Crystal record: VAlNAs (P3m1)

VAlNAs was derived from GaAlNAs (P3m1; itself made from AlAs by substitution) by replacing Ga by V.

How was it computed?
The DFT code relaxed the cell in PBEsol, with the DFT code's soft PAW datasets, plane waves to 420 eV, Gaussian smearing of 0.1 eV. A copy was also relaxed with the machine-learned potential MACE-MPA-0 and r2SCAN.

Computing times, on virtual CPUs of a shared Intel Xeon (Granite Rapids) server
Method | k-points | One run
PBEsol | 13×13×7 | 2.8 min on 1 CPU
r2SCAN | 13×13×7 | 2.5 min on 1 CPU
HSE06 | 7×7×4 | 2.1 min on 2 CPUs
MACE-MPA-0 | n/a | under 1 s on 1 CPU
One run is the wall time to compute the 4-atom cell from scratch, at fixed geometry with those k-points, plus any analysis of its bands, orbitals and charges, which differs between methods.

The density of states is a broadened average over interpolated bands, and can be 20% or more from the value at the Fermi level itself. The Fermi velocity is from interpolated bands, which at times puts it 10 to 20% too low. Bulk VAlNAs was computed with parallel spins. At its relaxed geometry under PBEsol, the lower of two antiparallel starts ends about 15 meV per magnetic atom higher, and no other order was tried.

Where are the atoms?
The crystal is trigonal (P3m1). Its primitive cell in extended XYZ format, in Å:
4
Lattice="3.5018 0 0 -1.7509 3.0327 0 0 0 5.8683" pbc="T T T"
N 1.751 1.011 5.228
Al 1.751 1.011 3.339
V 0 2.022 5.474
As 0 2.022 2.109

What does the calculation predict?
Formation energy (eV/atom): PBEsol gives −0.297, MACE-MPA-0 gives −0.384, r2SCAN gives −0.519
Spin moment per atom (μB): PBEsol gives 0.51, r2SCAN gives 0.52
Volume per atom (Å³): PBEsol gives 15.58, MACE-MPA-0 gives 15.55, r2SCAN gives 16.34
Bulk modulus (GPa): MACE-MPA-0 gives 104
Density of states at E_F (states/eV per atom): PBEsol gives 0.53, r2SCAN gives 0.29
Highest phonon at Γ (cm⁻¹): PBEsol gives 599, MACE-MPA-0 gives 620
Mean Fermi velocity (10⁵ m/s): PBEsol gives 3.1, r2SCAN gives 4.0

It has no band gap in PBEsol, and the states at the Fermi level are mainly V d and As p.

What is known of its stability?
At 0 K, PBEsol finds no imaginary vibration at the zone centre.